Trigonal Na14MnCoO9 from first principles

The starting structure is that of Na14Mn2O9 (P3), with the Mn on one of its sites replaced by Co.

Method
VASP relaxed the atoms and the lattice in PBE+U, with PBE PAW potentials (O, Na_pv, Mn_pv, Co), a 520 eV cutoff, Gaussian smearing of 0.05 eV, U = 3.9 eV on Mn d, U = 3.32 eV on Co d and 4×4×3 k-points along the computed cell's own vectors. r2SCAN was run once at that geometry, with no U, from the same starting spins. The spins are collinear and spin–orbit coupling is left out, so no moment has an orbital part. An atom's moment is the part within a sphere round it, so the atoms' moments needn't add up to the cell's. In a test, such moments on V to Ni lay typically 0.2 to 0.4 μB from measured ordered moments. In a test, a search of spin orders like the one below ended with antiparallel spins for three in four known antiferromagnets, and with parallel ones for seven in eight ferromagnets.

Computing times, on virtual CPUs of a shared Intel Xeon server
Method | k-points | Work | Runs | Total CPU time
PBE+U (VASP) | 4×4×3 | 1 cell of 25 atoms, relaxed | 3 | 59 min
r2SCAN (VASP) | 4×4×3 | 1 cell of 25 atoms, fixed geometry | 1 | 47 min
A total includes any relaxation, mostly from another method's geometry, and further runs for band edges, spin states, other properties or references, whose cells and meshes can differ.

The PBE+U formation energy is against the pure elements, each relaxed by the same method but with no U on Mn or Co. It includes the fitted corrections of Wang et al. (2021) that the Materials Project uses: −0.687 eV for each O, −1.668 eV for each Mn and −1.638 eV for each Co. In a test on known compounds, such values lay typically 0.05 eV per atom from measured enthalpies, and over 0.18 in one case of ten. It doesn't show whether the crystal is stable against other compounds.

Structure
The crystal is trigonal (P3). Its 25-atom cell in JSON:
{"lattice_angstrom": [[6.6974, 0.0, 0.0], [-3.3487, 5.8001, 0.0], [0.0, 0.0, 9.409]], "species": ["O", "O", "O", "O", "O", "O", "O", "O", "O", "Na", "Na", "Na", "Na", "Na", "Na", "Na", "Na", "Na", "Na", "Na", "Na", "Na", "Na", "Mn", "Co"], "fractional": [[0.3333, 0.6667, 0.0455], [0.6667, 0.3333, 0.9626], [0.0, 0.0, 0.0001], [0.9482, 0.6431, 0.6622], [0.3569, 0.3051, 0.6622], [0.6949, 0.0518, 0.6622], [0.0592, 0.3638, 0.3358], [0.6362, 0.6954, 0.3358], [0.3046, 0.9408, 0.3358], [0.0, 0.0, 0.2499], [0.0, 0.0, 0.7472], [0.0675, 0.3778, 0.5902], [0.6222, 0.6897, 0.5902], [0.3103, 0.9325, 0.5902], [0.9354, 0.6239, 0.4059], [0.3761, 0.3114, 0.4059], [0.6886, 0.0646, 0.4059], [0.6734, 0.6374, 0.0937], [0.3626, 0.036, 0.0937], [0.964, 0.3266, 0.0937], [0.319, 0.3588, 0.9102], [0.6412, 0.9602, 0.9102], [0.0398, 0.681, 0.9102], [0.6667, 0.3333, 0.7383], [0.3333, 0.6667, 0.2625]]}

Spin moments in μB, in the same order of atoms:
PBE+U: 0.05 0.03 0.00 0.04 0.04 0.04 0.05 0.05 0.05 0.00 0.00 0.00 0.00 0.00 0.00 0.00 0.00 0.00 0.00 0.00 0.00 0.00 0.00 4.51 2.64
r2SCAN: 0.07 0.06 0.00 0.06 0.06 0.06 0.07 0.07 0.07 0.00 0.00 0.00 0.00 0.00 0.00 0.00 0.00 0.00 0.00 0.00 0.00 0.00 0.00 4.38 2.57

Results
Net spin moment of the 25-atom cell: PBE+U gives 8.00 μB, r2SCAN gives 8.00 μB
Formation energy: PBE+U gives −1.515 eV/atom
Volume: PBE+U gives 14.62 Å³ per atom

In PBE+U the state given has parallel spins, and a gap at the computed k-points. Its spins started with sizes of 5 μB on Mn and 4 μB on Co. The crystal was first relaxed from a start with parallel spins, and one other pattern of signs was then tried at that geometry. The first state is the one given. The other had antiparallel spins that don't cancel, with a net moment of 2.00 μB for this cell, and lay within 1 meV per atom of Co or Mn of it, above or below. So small a difference leaves the true order open. The relaxation kept the symmetry of the atoms and their starting spins. Any distortions of under 0.02 Å were then averaged out.